Relaxed structures: Mo2Se3Te

In strained Mo2Se3Te, one Se atom in 27 (site 2 of 3) was replaced by As or Sb. All runs used one cell of 54 atoms, in which the atoms and the lattice normal to the strained plane relaxed.

Mo2Se3Te (P3m1), under -1.5% of biaxial strain in the (0001) plane, relaxed in PBE+D3(BJ):
{"group": "P3m1", "cell": {"a": 3.281, "c": 13.043}, "sites": [["Mo", "1a", 0, 0, 0.2539], ["Mo", "1b", "1/3", "2/3", 0.7393], ["Se", "1a", 0, 0, 0.6123], ["Se", "1b", "1/3", "2/3", 0.1257], ["Se", "1b", "1/3", "2/3", 0.3823], ["Te", "1a", 0, 0, 0.8865]]}

As substituting for Se (site 2 of 3) in Mo2Se3Te (P3m1), under -1.5% of biaxial strain in the (0001) plane, 1 in 27, relaxed in PBE+D3(BJ):
{"group": "R3m", "cell": {"a": 9.843, "c": 38.828}, "sites": [["As", "3a", 0, 0, 0.6848], ["Mo", "3a", 0, 0, 0.1348], ["Mo", "3a", 0, 0, 0.4682], ["Mo", "3a", 0, 0, 0.8015], ["Mo", "9b", 0.1105, 0.221, 0.6405], ["Mo", "9b", 0.1107, 0.5554, 0.6406], ["Mo", "9b", 0.1108, 0.2217, 0.3074], ["Mo", "18c", 0.0001, 0.3331, 0.8015], ["Se", "3a", 0, 0, 0.0168], ["Se", "3a", 0, 0, 0.2643], ["Se", "3a", 0, 0, 0.3504], ["Se", "3a", 0, 0, 0.5975], ["Se", "3a", 0, 0, 0.9311], ["Se", "9b", 0.1107, 0.2215, 0.7588], ["Se", "9b", 0.111, 0.5555, 0.7589], ["Se", "9b", 0.1111, 0.2222, 0.4256], ["Se", "18c", 0.0002, 0.3322, 0.6836], ["Se", "18c", 0.0002, 0.3328, 0.2643], ["Te", "9b", 0.111, 0.5555, 0.1843], ["Te", "9b", 0.1111, 0.5555, 0.8509], ["Te", "9b", 0.1111, 0.2222, 0.851]]}

Sb substituting for Se (site 2 of 3) in Mo2Se3Te (P3m1), under -1.5% of biaxial strain in the (0001) plane, 1 in 27, relaxed in PBE+D3(BJ):
{"group": "R3m", "cell": {"a": 9.843, "c": 39.01}, "sites": [["Mo", "3a", 0, 0, 0.135], ["Mo", "3a", 0, 0, 0.4684], ["Mo", "3a", 0, 0, 0.8018], ["Mo", "9b", 0.1087, 0.5544, 0.3066], ["Mo", "9b", 0.1106, 0.5553, 0.64], ["Mo", "9b", 0.1109, 0.2218, 0.3069], ["Mo", "18c", 0.0001, 0.3331, 0.4685], ["Sb", "3a", 0, 0, 0.69], ["Se", "3a", 0, 0, 0.0161], ["Se", "3a", 0, 0, 0.264], ["Se", "3a", 0, 0, 0.3497], ["Se", "3a", 0, 0, 0.5981], ["Se", "3a", 0, 0, 0.9306], ["Se", "9b", 0.1108, 0.5554, 0.7593], ["Se", "9b", 0.1109, 0.5555, 0.4261], ["Se", "9b", 0.111, 0.2219, 0.426], ["Se", "18c", 0.0002, 0.3331, 0.0163], ["Se", "18c", 0.001, 0.3343, 0.9305], ["Te", "9b", 0.111, 0.2221, 0.5178], ["Te", "9b", 0.111, 0.2221, 0.8511], ["Te", "9b", 0.1111, 0.2221, 0.1843]]}
